Relaxed structures: SnGeSe2

A uniaxial stress strained SnGeSe2 along [100]. Positive strain is tensile. Indices refer to the conventional cell of the ordered crystal (Pmn21). The atoms and the rest of the lattice relaxed, so that the only stress is the imposed one.

SnGeSe2 (Pmn21), -0.5% uniaxial strain along [100], relaxed in r2SCAN+rVV10 (VASP):
{"group": "Pmn2_1", "cell": {"a": 3.944, "b": 11.228, "c": 4.595}, "sites": [["Ge", "2a", 0, 0.1222, 0.3733], ["Se", "2a", 0, 0.3948, 0.0111], ["Se", "2a", 0, 0.9018, 0.5124], ["Sn", "2a", 0, 0.638, 0.1031]]}

SnGeSe2 (Pmn21), -0.5% uniaxial strain along [100], relaxed in rev-vdW-DF2 (VASP):
{"group": "Pmn2_1", "cell": {"a": 4.017, "b": 11.326, "c": 4.466}, "sites": [["Ge", "2a", 0, 0.1219, 0.3789], ["Se", "2a", 0, 0.3923, 0.0254], ["Se", "2a", 0, 0.899, 0.5012], ["Sn", "2a", 0, 0.6371, 0.0944]]}

SnGeSe2 (Pmn21), +0.5% uniaxial strain along [100], relaxed in r2SCAN+rVV10 (VASP):
{"group": "Pmn2_1", "cell": {"a": 3.983, "b": 11.231, "c": 4.555}, "sites": [["Ge", "2a", 0, 0.1219, 0.3749], ["Se", "2a", 0, 0.3945, 0.0111], ["Se", "2a", 0, 0.9016, 0.513], ["Sn", "2a", 0, 0.6376, 0.101]]}

SnGeSe2 (Pmn21), +0.5% uniaxial strain along [100], relaxed in rev-vdW-DF2 (VASP):
{"group": "Pmn2_1", "cell": {"a": 4.057, "b": 11.338, "c": 4.428}, "sites": [["Ge", "2a", 0, 0.1209, 0.3821], ["Se", "2a", 0, 0.3919, 0.0248], ["Se", "2a", 0, 0.8985, 0.5023], ["Sn", "2a", 0, 0.6363, 0.0908]]}

SnGeSe2 (Pmn21), +1% uniaxial strain along [100], relaxed in r2SCAN+rVV10 (VASP):
{"group": "Pmn2_1", "cell": {"a": 4.003, "b": 11.236, "c": 4.534}, "sites": [["Ge", "2a", 0, 0.1215, 0.3766], ["Se", "2a", 0, 0.3945, 0.0105], ["Se", "2a", 0, 0.9015, 0.5137], ["Sn", "2a", 0, 0.6373, 0.0992]]}

SnGeSe2 (Pmn21), +1% uniaxial strain along [100], relaxed in rev-vdW-DF2 (VASP):
{"group": "Pmn2_1", "cell": {"a": 4.078, "b": 11.344, "c": 4.41}, "sites": [["Ge", "2a", 0, 0.1205, 0.3831], ["Se", "2a", 0, 0.3917, 0.0249], ["Se", "2a", 0, 0.8983, 0.5026], ["Sn", "2a", 0, 0.6359, 0.0894]]}

SnGeSe2 (Pmn21), +1% uniaxial strain along [100], other dimensions held, relaxed in r2SCAN+rVV10 (VASP):
{"group": "Pmn2_1", "cell": {"a": 4.003, "b": 11.228, "c": 4.574}, "sites": [["Ge", "2a", 0, 0.1217, 0.3743], ["Se", "2a", 0, 0.3945, 0.0092], ["Se", "2a", 0, 0.9018, 0.5146], ["Sn", "2a", 0, 0.6373, 0.1019]]}

SnGeSe2 (Pmn21), +1% uniaxial strain along [100], other dimensions held, relaxed in rev-vdW-DF2 (VASP):
{"group": "Pmn2_1", "cell": {"a": 4.078, "b": 11.332, "c": 4.446}, "sites": [["Ge", "2a", 0, 0.1208, 0.381], ["Se", "2a", 0, 0.3917, 0.0232], ["Se", "2a", 0, 0.8986, 0.5037], ["Sn", "2a", 0, 0.6359, 0.0921]]}
